Crystal record: MgZrCuAg (F-43m)

This crystal was built from MgZrAuAg (F-43m) by replacing Au by Cu.

r2SCAN: meta-GGA DFT (our DFT code), gave the structure
HSE06: hybrid DFT (our DFT code), relaxed for itself

Computing times, on virtual CPUs of a shared AMD EPYC server
Method | k-points | One run
r2SCAN (our DFT code) | 10×10×10 | 20 s on 1 CPU
TM (VASP) | 10×10×10 | not given
r2SCAN+SOC (our DFT code) | 10×10×10 | 47 s on 1 CPU
HSE06 (our DFT code) | 8×8×8 | 37 s on 4 CPUs
HISS+SOC (our DFT code) | 8×8×8 | 92 s on 12 CPUs
One run is the wall time to compute the 4-atom cell from scratch, at fixed geometry with those k-points, plus any analysis of its bands, orbitals and charges, which differs between methods.

The plasma energy is the unscreened one, from the bands' slopes on the Fermi surface, which was sampled on a fine grid of its own, and not on the k-mesh. It is not the plasmon's energy, which is shifted by transitions between bands. Among metals that have been measured, Drude fits to optical data mostly come within 10% of such values for simple and noble metals. They are up to about 40% lower for transition metals and their compounds, and lower still for strongly correlated ones. The resistivity is only the part that phonons cause in a perfect, ordered crystal, by the Boltzmann equation with harmonic phonons and no thermal expansion. In tests, half of 74 compounds measured 1.1 to 2 times r2SCAN's value, or 1.2 to 2.1 times PBEsol's, in part from their defects. A quarter measured more, carbides often several times as much, and a few about a third less than was computed. HSE06 tends to make a metal's bands too wide and its moments too large, so a GGA is often nearer to measurement.

The crystal is cubic (F-43m). Its primitive cell in JSON:
{"lattice_angstrom": [[0.0, 3.2738, 3.2738], [3.2738, 0.0, 3.2738], [3.2738, 3.2738, 0.0]], "species": ["Mg", "Zr", "Ag", "Cu"], "fractional": [[0.0, 0.0, 0.0], [0.5, 0.5, 0.5], [0.75, 0.75, 0.75], [0.25, 0.25, 0.25]]}

Property | r2SCAN | HSE06
Formation energy (eV/atom) | −0.128 | −0.118
Volume per atom (Å³) | 17.54 | 17.74
Resistivity from phonons at 300 K (mean over directions), in μΩ cm | 19.5 | n/a
Drude plasma energy (mean over directions), in eV | 4.25 | n/a

It has no band gap in r2SCAN, and the states at the Fermi level are mainly Zr d. It has none in HSE06 or HISS+SOC either.

At 0 K, r2SCAN finds no imaginary vibration in a supercell of 256 atoms.